Relaxed structures: YSc4GaN6

A uniaxial stress strained YSc4GaN6 along [001]. Positive strain is tensile. Indices refer to the conventional cell of the ordered crystal (P4mm). The atoms and the rest of the lattice relaxed, so that the only stress is the imposed one.

YSc4GaN6 (P4mm), -2% uniaxial strain along [001], relaxed in PBEsol (VASP):
{"group": "P4mm", "cell": {"a": 3.207, "c": 13.405}, "sites": [["Ga", "1b", 0.5, 0.5, 0.8468], ["N", "1a", 0, 0, 0.1642], ["N", "1a", 0, 0, 0.4912], ["N", "1a", 0, 0, 0.8425], ["N", "1b", 0.5, 0.5, 0.3281], ["N", "1b", 0.5, 0.5, 0.6602], ["N", "1b", 0.5, 0.5, 0.9989], ["Sc", "1a", 0, 0, 0.0024], ["Sc", "1a", 0, 0, 0.3312], ["Sc", "1b", 0.5, 0.5, 0.1672], ["Sc", "1b", 0.5, 0.5, 0.4948], ["Y", "1a", 0, 0, 0.6725]]}

YSc4GaN6 (P4mm), -1% uniaxial strain along [001], relaxed in PBEsol (VASP):
{"group": "P4mm", "cell": {"a": 3.198, "c": 13.542}, "sites": [["Ga", "1b", 0.5, 0.5, 0.8493], ["N", "1a", 0, 0, 0.1639], ["N", "1a", 0, 0, 0.4901], ["N", "1a", 0, 0, 0.8428], ["N", "1b", 0.5, 0.5, 0.3273], ["N", "1b", 0.5, 0.5, 0.6572], ["N", "1b", 0.5, 0.5, 0.9994], ["Sc", "1a", 0, 0, 0.0035], ["Sc", "1a", 0, 0, 0.3315], ["Sc", "1b", 0.5, 0.5, 0.168], ["Sc", "1b", 0.5, 0.5, 0.4946], ["Y", "1a", 0, 0, 0.6724]]}

YSc4GaN6 (P4mm), +1% uniaxial strain along [001], relaxed in PBEsol (VASP):
{"group": "P4mm", "cell": {"a": 3.181, "c": 13.815}, "sites": [["Ga", "1b", 0.5, 0.5, 0.8538], ["N", "1a", 0, 0, 0.1632], ["N", "1a", 0, 0, 0.4878], ["N", "1a", 0, 0, 0.8433], ["N", "1b", 0.5, 0.5, 0.0004], ["N", "1b", 0.5, 0.5, 0.3258], ["N", "1b", 0.5, 0.5, 0.6521], ["Sc", "1a", 0, 0, 0.0057], ["Sc", "1a", 0, 0, 0.332], ["Sc", "1b", 0.5, 0.5, 0.1695], ["Sc", "1b", 0.5, 0.5, 0.4941], ["Y", "1a", 0, 0, 0.6722]]}

YSc4GaN6 (P4mm), +2% uniaxial strain along [001], relaxed in PBEsol (VASP):
{"group": "P4mm", "cell": {"a": 3.174, "c": 13.952}, "sites": [["Ga", "1b", 0.5, 0.5, 0.8558], ["N", "1a", 0, 0, 0.1628], ["N", "1a", 0, 0, 0.4867], ["N", "1a", 0, 0, 0.8436], ["N", "1b", 0.5, 0.5, 0.0007], ["N", "1b", 0.5, 0.5, 0.325], ["N", "1b", 0.5, 0.5, 0.6501], ["Sc", "1a", 0, 0, 0.0066], ["Sc", "1a", 0, 0, 0.3323], ["Sc", "1b", 0.5, 0.5, 0.1702], ["Sc", "1b", 0.5, 0.5, 0.4941], ["Y", "1a", 0, 0, 0.6722]]}

YSc4GaN6 (P4mm), +2% uniaxial strain along [001], other dimensions held, relaxed in PBEsol (VASP):
{"group": "P4mm", "cell": {"a": 3.189, "c": 13.952}, "sites": [["Ga", "1b", 0.5, 0.5, 0.8557], ["N", "1a", 0, 0, 0.1629], ["N", "1a", 0, 0, 0.4867], ["N", "1a", 0, 0, 0.8436], ["N", "1b", 0.5, 0.5, 0.0007], ["N", "1b", 0.5, 0.5, 0.3251], ["N", "1b", 0.5, 0.5, 0.6503], ["Sc", "1a", 0, 0, 0.0065], ["Sc", "1a", 0, 0, 0.3323], ["Sc", "1b", 0.5, 0.5, 0.1702], ["Sc", "1b", 0.5, 0.5, 0.494], ["Y", "1a", 0, 0, 0.672]]}
